Computed properties of MgSc2HfO6 (P-6m2)

This crystal was built from CdGa2HfO6 (P-6m2; itself made from YScO3 by substitution) by replacing Ga by Sc, then replacing Cd by Mg.

Method
The geometry is from r2SCAN (VASP, 520 eV cutoff) under symmetry constraints. Single-point runs followed with the hybrid HSE06 (VASP). Values from PBEsol (VASP) follow a separate relaxation.

Computing times, on virtual CPUs of a shared Intel Xeon server
Method | k-points | One run
r2SCAN (VASP) | 10×10×3 | 4.5 min on 2 CPUs
PBEsol (VASP) | 10×10×3 | 96 s on 1 CPU
HSEsol (VASP) | 6×6×1 | 7.3 min on 8 CPUs
HSE06 (VASP) | 10×10×4 | 43 min on 16 CPUs
One run is the wall time to compute the 10-atom cell from scratch, at fixed geometry with those k-points, plus any analysis of its bands, orbitals and charges, which differs between methods. HSE06 (VASP) takes its exact exchange from every second k-point along each axis.

A machine-learned potential finds that this structure, once disturbed, distorts and gains at least 93 meV per atom. The HSE06 k-mesh misses a band edge, which was reached by a step of 0.13 eV along the r2SCAN bands.

Structure
data_MgSc2HfO6
_symmetry_space_group_name_H-M 'P-6m2'
_symmetry_Int_Tables_number 187
_cell_length_a 3.477
_cell_length_b 3.477
_cell_length_c 11.527
_cell_angle_alpha 90
_cell_angle_beta 90
_cell_angle_gamma 120
loop_
_atom_site_label
_atom_site_fract_x
_atom_site_fract_y
_atom_site_fract_z
O1 0.6667 0.3333 0.3281
O2 0 0 0.5
O3 0 0 0
O4 0.3333 0.6667 0.1717
Sc1 0 0 0.2152
Mg1 0.3333 0.6667 0
Hf1 0.6667 0.3333 0.5

Properties
Method | Band gap (eV) | Formation energy (eV/atom) | Volume per atom (Å³) | Harmonic-mean electron mass (m_e)
r2SCAN | 0.83 | −3.471 | 12.07 | 0.650
HSE06 | 1.74 | n/a | n/a | n/a
PBEsol | 0.48 | −3.240 | 11.96 | 0.663

In r2SCAN the gap is indirect; the valence edge is mainly O p; the conduction edge is mainly Hf d.

Stability
At 0 K, the machine-learned potential SevenNet-l3i5 finds it unstable, with imaginary vibration at the zone centre (down to 47i cm⁻¹).